Crystal record: Ca3Cd2Hg (P-3m1)

This crystal was modelled from CaHg (Pm-3m) by replacing 66.7% of the Hg by Cd in an ordered pattern.

PBEsol: plane-wave DFT (VASP), gave the structure
PET-OMAD-S: machine-learned potential, relaxed for itself
LDA: plane-wave DFT (GPAW), relaxed for itself

Computing times, on virtual CPUs of a shared Intel Xeon server
Method | k-points | One run
PBEsol (VASP) | 9×9×6 | not given
LDA (GPAW) | 9×9×6 | 3 min on 4 CPUs
PET-OMAD-S | n/a | under 1 s on 1 CPU
One run is the wall time to compute the 6-atom cell from scratch, at fixed geometry with those k-points, plus any analysis of its bands, orbitals and charges, which differs between methods.

The density of states is a broadened average over interpolated bands, and can be 20% or more from the value at the Fermi level itself.

{"space_group": "P-3m1 (No. 164)", "abc_angstrom": [5.306, 5.306, 6.501], "angles": [90, 90, 120], "sites": [["Ca", "1a", 0, 0, 0], ["Ca", "2d", 0.6667, 0.3333, 0.3411], ["Cd", "2d", 0.3333, 0.6667, 0.155], ["Hg", "1b", 0, 0, 0.5]]}

At 0 K, PBEsol in the program Quantum ESPRESSO finds no imaginary vibration at the zone centre.

Property | PBEsol | PET-OMAD-S | LDA
Formation energy (eV/atom) | −0.447 | −0.456 | −0.483
Volume per atom (Å³) | 26.42 | 26.35 | 25.05
Bulk modulus (GPa) | n/a | 37 | n/a
Density of states within 0.4 eV of E_F (states/eV per atom) | 0.64 | n/a | 0.61
Shear modulus (GPa) | n/a | 20 | n/a
Debye temperature from elasticity (K) | n/a | 210 | n/a

It has no band gap in PBEsol, and the states at the Fermi level are mainly Ca d and Cd p.